Relaxed structures: HfSSe

In HfSSe, one S atom in 9 was replaced by N or Br. All runs used one cell of 27 atoms, in which the atoms and the lattice relaxed.

N substituting for S in HfSSe (P3m1), 1 in 9, relaxed in PBE+D3(BJ) (VASP):
{"group": "R3m", "cell": {"a": 10.871, "c": 17.806}, "sites": [["Hf", "9b", 0.2037, 0.1018, 0.3245], ["Hf", "9b", 0.2211, 0.1105, 0.9949], ["Hf", "9b", 0.2217, 0.4433, 0.3269], ["N", "3a", 0, 0, 0.2848], ["S", "3a", 0, 0, 0.5815], ["S", "3a", 0, 0, 0.9144], ["S", "18c", 0.0021, 0.3352, 0.9153], ["Se", "9b", 0.1062, 0.5531, 0.0894], ["Se", "9b", 0.1088, 0.5544, 0.753], ["Se", "9b", 0.1109, 0.5555, 0.4204]]}
